C4H16N9O16Lu (Cm)

This crystal was derived from C4H16N9O16Y (Cm) by replacing Y by Lu.

How was it computed?
The geometry is from r2SCAN+D3(BJ) (our DFT code, 500 eV cutoff) under symmetry constraints. Single-point runs followed with the hybrid HSE06+D3(BJ) (our DFT code).

Computing times, on virtual CPUs of a shared AMD EPYC server
Method | k-points | One run
r2SCAN+D3(BJ) (our DFT code) | 4×4×4 | 3 min on 2 CPUs
r2SCAN+D3(BJ) (GPAW) | 4×4×4 | not given
r2SCAN (VASP) | 4×4×4 | not given
TASK (VASP) | 4×4×4 | not given
B3LYP (VASP) | 2×2×2 | not given
HSE06+D3(BJ) (our DFT code) | 3×3×3 | 1.7 min on 4 CPUs
One run is the wall time to compute the 46-atom cell from scratch, at fixed geometry with those k-points, plus any analysis of its bands, orbitals and charges, which differs between methods. Semilocal runs correct the energies, forces and stresses of HSE06+D3(BJ) (our DFT code) for a coarse k-mesh, and a single run's time leaves them out.

The formation energy's elemental references include diamond-cubic C. The HSE06+D3(BJ) k-mesh is coarse, which can put its gap about 0.05 eV off.

Where are the atoms?
The crystal is monoclinic (Cm). Its primitive cell in extended XYZ format, in Å:
46
Lattice="3.2297 -10.4278 0.1813 3.2297 10.4278 0.1813 -1.1372 0 6.1412" pbc="T T T"
H 2.418 1.917 0.231
H 2.418 -1.917 0.231
H 5.264 -2.256 1.914
H 5.264 2.256 1.914
H 4.658 -2.187 0.44
H 4.658 2.187 0.44
H 2.412 3.761 5.253
H 2.412 -3.761 5.253
H 2.634 2.339 4.623
H 2.634 -2.339 4.623
H 2.23 1.273 1.657
H 2.23 -1.273 1.657
H -0.066 -0.747 2.988
H -0.066 0.747 2.988
H 2.833 6.716 6.29
H 2.833 -6.716 6.29
C 2.478 7.766 4.431
C 2.478 -7.766 4.431
C 2.133 5.941 3.448
C 2.133 -5.941 3.448
N 2.593 6.708 5.305
N 2.593 -6.708 5.305
N 2.382 5.539 4.68
N 2.382 -5.539 4.68
N 2.168 7.257 3.222
N 2.168 -7.257 3.222
N 1.848 4.972 2.427
N 1.848 -4.972 2.427
N 3.113 0 3.96
O 2.658 8.984 4.707
O 2.658 -8.984 4.707
O 1.973 3.788 2.709
O 1.973 -3.788 2.709
O 1.49 5.397 1.327
O 1.49 -5.397 1.327
O 2.96 1.086 3.36
O 2.96 -1.086 3.36
O 1.788 1.425 0.801
O 1.788 -1.425 0.801
O 3.393 0 5.185
O 0.162 0 2.4
O 5.257 -1.73 1.076
O 5.257 1.73 1.076
O 2.451 2.806 5.464
O 2.451 -2.806 5.464
Lu 0.114 0 0.115

What is known of its stability?
At 0 K, rVV10 in our DFT code finds no imaginary vibration at the zone centre.

What does the calculation predict?
Property | Method and value
Band gap (eV) | r2SCAN+D3(BJ) gives 2.09, HSE06+D3(BJ) gives 3.01
Formation energy (eV/atom) | r2SCAN+D3(BJ) gives −0.803
Volume per atom (Å³) | r2SCAN+D3(BJ) gives 9.09

In r2SCAN+D3(BJ) the gap is direct; the valence edge is mainly N p and O p; the conduction edge is mainly N p and O p.